Relaxed structures: BaO

In BaO, a fraction x of the Ba atoms was replaced by Sr. Every composition used one cell of 8 atoms with 4 of these sites, and the atoms and the lattice relaxed.

BaO (Fm-3m), relaxed in PBE (Quantum ESPRESSO):
{"group": "Fm-3m", "cell": {"a": 5.593}, "sites": [["Ba", "4a", 0, 0, 0], ["O", "4b", 0, 0, 0.5]]}

BaSrO2 (P4/mmm), relaxed in PBE (Quantum ESPRESSO):
{"group": "P4/mmm", "cell": {"a": 3.832, "c": 5.412}, "sites": [["Ba", "1d", 0.5, 0.5, 0.5], ["O", "1b", 0, 0, 0.5], ["O", "1c", 0.5, 0.5, 0], ["Sr", "1a", 0, 0, 0]]}

BaSr3O4 (Pm-3m), relaxed in PBE (Quantum ESPRESSO):
{"group": "Pm-3m", "cell": {"a": 5.313}, "sites": [["Ba", "1a", 0, 0, 0], ["O", "1b", 0.5, 0.5, 0.5], ["O", "3d", 0, 0, 0.5], ["Sr", "3c", 0, 0.5, 0.5]]}

SrO (Fm-3m), relaxed in PBE (Quantum ESPRESSO):
{"group": "Fm-3m", "cell": {"a": 5.195}, "sites": [["O", "4b", 0, 0, 0.5], ["Sr", "4a", 0, 0, 0]]}
